Relaxed structures: Ba3SSe2

Superlattices of Ba3SSe2 and Ba3STe2 were built with (11-20) interfaces. Each has n planes of Se and then n of Te, and n was varied. Indices refer to the conventional cell of the ordered crystal (P-3m1). On the cubic axes of the simpler crystal in which S and Se aren't told apart, (11-20) is of the type {110}. Each stands free: its atoms and lattice relaxed, so the two kinds of layer share one in-plane lattice. The two pure crystals are given unstrained, in the same structure.

Ba3SSe2 (P-3m1), relaxed in PBEsol (GPAW):
{"group": "P-3m1", "cell": {"a": 4.59, "c": 11.252}, "sites": [["Ba", "1a", 0, 0, 0], ["Ba", "2d", "1/3", "2/3", 0.3406], ["S", "1b", 0, 0, 0.5], ["Se", "2d", "1/3", "2/3", 0.8298]]}

Ba3STeSe (P2/m), 1 + 1 superlattice, relaxed in PBEsol (GPAW):
{"group": "P2/m", "cell": {"a": 8.111, "b": 4.68, "c": 11.502, "beta": 90.0}, "sites": [["Ba", "1a", 0, 0, 0], ["Ba", "1e", 0.5, 0.5, 0], ["Ba", "2m", 0.3259, 0, 0.3447], ["Ba", "2n", 0.1594, 0.5, 0.6505], ["S", "1c", 0, 0, 0.5], ["S", "1h", 0.5, 0.5, 0.5], ["Se", "2n", 0.1658, 0.5, 0.172], ["Te", "2m", 0.3329, 0, 0.8245]]}

Ba3STeSe (P2/m), 1 + 1 superlattice, relaxed in r2SCAN (VASP):
{"group": "P2/m", "cell": {"a": 8.22, "b": 4.743, "c": 11.646, "beta": 90.0}, "sites": [["Ba", "1a", 0, 0, 0], ["Ba", "1e", 0.5, 0.5, 0], ["Ba", "2m", 0.3259, 0, 0.3445], ["Ba", "2n", 0.1593, 0.5, 0.6506], ["S", "1c", 0, 0, 0.5], ["S", "1h", 0.5, 0.5, 0.5], ["Se", "2n", 0.1656, 0.5, 0.1723], ["Te", "2m", 0.3328, 0, 0.8246]]}

Ba3STeSe (P2/c), 2 + 2 superlattice, relaxed in PBEsol (GPAW):
{"group": "P2/c", "cell": {"a": 11.48, "b": 9.375, "c": 8.099, "beta": 90.18}, "sites": [["Ba", "2e", 0, 0.1126, 0.75], ["Ba", "2e", 0, 0.3612, 0.25], ["Ba", "4g", 0.3434, 0.119, 0.0898], ["Ba", "4g", 0.3502, 0.3685, 0.5765], ["S", "2f", 0.5, 0.1229, 0.75], ["S", "2f", 0.5, 0.3727, 0.25], ["Se", "4g", 0.1735, 0.1228, 0.4199], ["Te", "4g", 0.1727, 0.3746, 0.9121]]}

Ba3STeSe (P2/c), 2 + 2 superlattice, relaxed in r2SCAN (VASP):
{"group": "P2/c", "cell": {"a": 11.626, "b": 9.497, "c": 8.211, "beta": 90.17}, "sites": [["Ba", "2e", 0, 0.1125, 0.75], ["Ba", "2e", 0, 0.3614, 0.25], ["Ba", "4g", 0.3431, 0.1185, 0.0901], ["Ba", "4g", 0.3502, 0.3682, 0.5762], ["S", "2f", 0.5, 0.1227, 0.75], ["S", "2f", 0.5, 0.3721, 0.25], ["Se", "4g", 0.1733, 0.1226, 0.4194], ["Te", "4g", 0.1731, 0.3741, 0.9124]]}

Ba3STe2 (P-3m1), relaxed in HSE06 (VASP):
{"group": "P-3m1", "cell": {"a": 4.812, "c": 11.881}, "sites": [["Ba", "1a", 0, 0, 0], ["Ba", "2d", "1/3", "2/3", 0.353], ["S", "1b", 0, 0, 0.5], ["Te", "2d", "1/3", "2/3", 0.8237]]}

Ba3STe2 (P-3m1), relaxed in PBEsol (GPAW):
{"group": "P-3m1", "cell": {"a": 4.758, "c": 11.749}, "sites": [["Ba", "1a", 0, 0, 0], ["Ba", "2d", "1/3", "2/3", 0.3533], ["S", "1b", 0, 0, 0.5], ["Te", "2d", "1/3", "2/3", 0.8236]]}
